Relaxed structures: Li2ZrTeO6

One point defect at a time was put into Li2ZrTeO6: Zr vacancy; Zr-on-Te antisite; He interstitial. The perfect cell has 40 atoms. Its lattice was held, and the atoms relaxed.

Li2ZrTeO6 (R3), relaxed in PBEsol (VASP):
{"group": "R3", "cell": {"a": 5.173, "c": 13.877}, "sites": [["Li", "3a", 0, 0, 0.2134], ["Li", "3a", 0, 0, 0.7237], ["O", "9b", 0.0204, 0.7137, 0.5898], ["O", "9b", 0.0403, 0.3365, 0.0961], ["Te", "3a", 0, 0, 0.5037], ["Zr", "3a", 0, 0, 0.9995]]}

A neutral Zr vacancy in Li2ZrTeO6 (R3), 40-atom cell, spin-polarized, relaxed in PBEsol (VASP):
{"group": "R3", "cell": {"a": 10.346, "c": 13.877}, "sites": [["Li", "3a", 0, 0, 0.28], ["Li", "3a", 0, 0, 0.8561], ["Li", "9b", 0.1666, 0.3345, 0.1147], ["Li", "9b", 0.1709, 0.3477, 0.6167], ["O", "9b", 0.0066, 0.6548, 0.4061], ["O", "9b", 0.0084, 0.828, 0.2293], ["O", "9b", 0.0112, 0.1528, 0.4098], ["O", "9b", 0.0153, 0.837, 0.8986], ["O", "9b", 0.0175, 0.2004, 0.7416], ["O", "9b", 0.0266, 0.3514, 0.9069], ["O", "9b", 0.1559, 0.4638, 0.7358], ["O", "9b", 0.1657, 0.1463, 0.5706], ["Te", "3a", 0, 0, 0.4967], ["Te", "9b", 0.1633, 0.8256, 0.8301], ["Zr", "9b", 0.0007, 0.5001, 0.998]]}

A neutral Zr-on-Te antisite in Li2ZrTeO6 (R3), 40-atom cell, spin-polarized, relaxed in PBEsol (VASP):
{"group": "R3", "cell": {"a": 10.346, "c": 13.877}, "sites": [["Li", "3a", 0, 0, 0.2852], ["Li", "3a", 0, 0, 0.791], ["Li", "9b", 0.1671, 0.8295, 0.6117], ["Li", "9b", 0.1676, 0.3365, 0.1205], ["O", "9b", 0.0025, 0.1532, 0.398], ["O", "9b", 0.0062, 0.3226, 0.232], ["O", "9b", 0.0078, 0.651, 0.4139], ["O", "9b", 0.0133, 0.1878, 0.743], ["O", "9b", 0.0242, 0.8557, 0.9052], ["O", "9b", 0.1574, 0.677, 0.9075], ["O", "9b", 0.1708, 0.6845, 0.2365], ["O", "9b", 0.1747, 0.4856, 0.743], ["Te", "9b", 0.0003, 0.4967, 0.497], ["Zr", "3a", 0, 0, 0.0028], ["Zr", "3a", 0, 0, 0.501], ["Zr", "9b", 0.1637, 0.8275, 0.3343]]}

A neutral He interstitial in Li2ZrTeO6 (R3), 40-atom cell, relaxed in PBEsol (VASP):
{"group": "R3", "cell": {"a": 10.346, "c": 13.877}, "sites": [["He", "3a", 0, 0, 0.6761], ["Li", "3a", 0, 0, 0.2761], ["Li", "3a", 0, 0, 0.7994], ["Li", "9b", 0.1655, 0.8302, 0.1185], ["Li", "9b", 0.1663, 0.8316, 0.6064], ["O", "9b", 0.0086, 0.1929, 0.7464], ["O", "9b", 0.0095, 0.1526, 0.4067], ["O", "9b", 0.0108, 0.6496, 0.4083], ["O", "9b", 0.0189, 0.352, 0.9045], ["O", "9b", 0.0218, 0.854, 0.9033], ["O", "9b", 0.1488, 0.6694, 0.9034], ["O", "9b", 0.1674, 0.1485, 0.5653], ["O", "9b", 0.1756, 0.4884, 0.7445], ["Te", "3a", 0, 0, 0.4924], ["Te", "9b", 0.165, 0.334, 0.8297], ["Zr", "3a", 0, 0, 0.0027], ["Zr", "9b", 0.1657, 0.8321, 0.3324]]}
